Trigonal YCo6Ni6B6 from first principles

The starting structure is that of YCo12B6 (R-3m), with the Co on one of its sites replaced by Ni.

VASP relaxed the atoms and the lattice in PBE, with PBE PAW potentials (B, Co, Ni_pv, Y_sv), a 520 eV cutoff, Gaussian smearing of 0.1 eV and 5×5×5 k-points along the computed cell's own vectors. The spins are collinear and spin–orbit coupling is left out, so no moment has an orbital part. An atom's moment is the part within a sphere round it, so the atoms' moments needn't add up to the cell's.

Computing times, on virtual CPUs of a shared server
Method | k-points | Work | Runs | Total CPU time
PBE (VASP) | 5×5×5 | 1 cell of 19 atoms, relaxed | 4 | 3.9 h
A total includes any relaxation, mostly from another method's geometry, and further runs for band edges, spin states, other properties or references, whose cells and meshes can differ.

The PBE formation energy is against the pure elements, each relaxed by the same method, and has no fitted corrections. In a test on known compounds, such values lay typically 0.05 eV per atom from measured enthalpies, and over 0.18 in one case of ten. It doesn't show whether the crystal is stable against other compounds.

The crystal is trigonal (R-3m). Its 19-atom cell in fractional coordinates:
a, b, c = 5.965, 5.965, 5.965 Å; α, β, γ = 104.27°, 104.27°, 104.27°
B 0.3257 0.771 0.771
B 0.771 0.3257 0.771
B 0.771 0.771 0.3257
B 0.6743 0.229 0.229
B 0.229 0.6743 0.229
B 0.229 0.229 0.6743
Co 0.8668 0.5 0.1332
Co 0.1332 0.8668 0.5
Co 0.5 0.1332 0.8668
Co 0.8668 0.1332 0.5
Co 0.5 0.8668 0.1332
Co 0.1332 0.5 0.8668
Ni 0.8139 0.5469 0.5469
Ni 0.5469 0.8139 0.5469
Ni 0.5469 0.5469 0.8139
Ni 0.1861 0.4531 0.4531
Ni 0.4531 0.1861 0.4531
Ni 0.4531 0.4531 0.1861
Y 0 0 0

Spin moments in μB, in the same order of atoms:
PBE: −0.01 −0.01 −0.01 −0.01 −0.01 −0.01 0.13 0.13 0.13 0.13 0.13 0.13 0.04 0.04 0.04 0.04 0.04 0.04 −0.01

Net spin moment of the 19-atom cell: PBE gives 0.93 μB
Formation energy: PBE gives −0.382 eV/atom
Volume: PBE gives 9.92 Å³ per atom

In PBE the state given has parallel spins, and no gap or one of under 0.1 eV. Its spins started with sizes of 2.5 μB on Co and 1.5 μB on Ni. The crystal was first relaxed from a start with parallel spins, and two other patterns of signs were then tried at that geometry. Both ended with much the same moments as the first. An order that wasn't tried may lie lower. The relaxation kept the symmetry of the atoms and their starting spins. Any distortions of under 0.02 Å were then averaged out.